Relaxed structures: WMoSe4

Sheets with different numbers of (100) layers were taken from layered WMoSe4, stacked as in the bulk. Indices refer to the conventional cell of the ordered crystal (Pmma). On the hexagonal axes of the simpler crystal in which Mo and W aren't told apart, (100) is of the type {0001}. Each sheet stands free in vacuum, and its atoms and in-plane lattice relaxed.

WMoSe4 (Pmma), relaxed in optB88-vdW (CP2K):
{"group": "Pmma", "cell": {"a": 13.277, "b": 3.345, "c": 5.796}, "sites": [["Mo", "2f", 0.25, 0.5, 0.8325], ["Se", "4i", 0.1232, 0, 0.6666], ["Se", "4j", 0.1235, 0.5, 0.1675], ["W", "2e", 0.25, 0, 0.3351]]}

A sheet of WMoSe4 (Pmma), 1 layer, relaxed in optB88-vdW (CP2K):
6
Lattice="3.3394 0 0 0 5.7875 0 0 0 16.3623" pbc="T T F"
Se 0 1.933 6.496
Se 1.67 4.821 6.501
Mo 1.67 0.972 8.181
W 0 3.851 8.181
Se 0 1.933 9.866
Se 1.67 4.821 9.861

A sheet of WMoSe4 (Pmma), 2 layers, relaxed in optB88-vdW (CP2K):
12
Lattice="3.3417 0 0 0 5.7913 0 0 0 22.7398" pbc="T T F"
Se 0 1.93 6.361
Se 1.671 4.82 6.366
Mo 1.671 0.969 8.045
W 0 3.85 8.045
Se 0 1.93 9.73
Se 1.671 4.82 9.725
Se 1.671 0.971 13.015
Se 0 3.861 13.01
W 0 1.942 14.695
Mo 1.671 4.822 14.695
Se 1.671 0.971 16.374
Se 0 3.861 16.379

A sheet of WMoSe4 (Pmma), 4 layers, relaxed in PBE+D3(BJ) (GPAW):
24
Lattice="3.278 0 0 0 5.6787 0 0 0 35.4946" pbc="T T F"
Se 0 1.89 6.473
Se 1.639 4.735 6.474
Mo 1.639 0.951 8.154
W 0 3.78 8.153
Se 0 1.891 9.835
Se 1.639 4.734 9.833
Se 1.639 0.943 12.87
Se 0 3.787 12.869
W 0 1.898 14.548
Mo 1.639 4.726 14.548
Se 1.639 0.943 16.227
Se 0 3.787 16.228
Se 0 1.892 19.266
Se 1.639 4.736 19.268
Mo 1.639 0.952 20.946
W 0 3.781 20.946
Se 0 1.892 22.626
Se 1.639 4.736 22.625
Se 1.639 0.944 25.661
Se 0 3.788 25.66
W 0 1.899 27.341
Mo 1.639 4.728 27.341
Se 1.639 0.944 29.021
Se 0 3.788 29.022

A sheet of WMoSe4 (Pmma), 4 layers, relaxed in optB88-vdW (CP2K):
24
Lattice="3.3432 0 0 0 5.7937 0 0 0 35.4946" pbc="T T F"
Se 0 1.926 6.096
Se 1.672 4.818 6.101
Mo 1.672 0.965 7.78
W 0 3.847 7.78
Se 0 1.927 9.465
Se 1.672 4.818 9.46
Se 1.672 0.97 12.746
Se 0 3.862 12.741
W 0 1.941 14.426
Mo 1.672 4.823 14.426
Se 1.672 0.97 16.105
Se 0 3.862 16.11
Se 0 1.932 19.384
Se 1.672 4.823 19.389
Mo 1.672 0.97 21.069
W 0 3.852 21.069
Se 1.672 4.823 22.748
Se 0 1.932 22.753
Se 1.672 0.976 26.035
Se 0 3.867 26.03
W 0 1.947 27.714
Mo 1.672 4.829 27.714
Se 1.672 0.976 29.393
Se 0 3.867 29.398
